Relaxed structures: HfTiSi2

Films of HfTiSi2 with (010) faces were cut to different thicknesses. Each has the bulk's composition, and bare surfaces. Indices refer to the conventional cell of the ordered crystal (P21/m). The in-plane lattice was held at the bulk's, and all atoms relaxed.

The (010) surface of HfTiSi2 (P21/m), 9.3 Å film, relaxed in PBE (VASP):
20
Lattice="6.7502 0 0 -0.0859 5.1407 0 0 0 20.4268" pbc="T T F"
Si 0.2 3.134 6.399
Si 3.558 4.575 6.416
Hf 1.189 0.605 6.622
Ti 4.523 1.985 6.736
Ti 2.139 3.181 8.295
Hf 5.481 4.502 8.325
Si 3.114 0.733 8.386
Si 6.419 1.876 8.368
Hf 1.193 0.662 10.213
Ti 4.564 1.899 10.213
Si 0.302 3.278 10.213
Si 3.556 4.337 10.213
Si 3.114 0.733 12.041
Si 6.419 1.876 12.059
Ti 2.139 3.181 12.132
Hf 5.481 4.502 12.102
Ti 4.523 1.985 13.691
Hf 1.189 0.605 13.805
Si 0.2 3.134 14.028
Si 3.558 4.575 14.011
